Relaxed structures: MgCd2PAs

In MgCd2PAs, every Cd atom was replaced by Zn or Hg. Each began in the structure of MgCd2PAs, and the atoms and the lattice relaxed within its symmetry.

MgZn2PAs (P3m1), held on the lattice of MgCd2PAs, relaxed in PBEsol (VASP):
{"group": "P3m1", "cell": {"a": 4.217, "c": 6.798}, "sites": [["As", "1c", "2/3", "1/3", 0.2444], ["Mg", "1b", "1/3", "2/3", 0.9969], ["P", "1a", 0, 0, 0.7447], ["Zn", "1a", 0, 0, 0.3752], ["Zn", "1c", "2/3", "1/3", 0.6388]]}
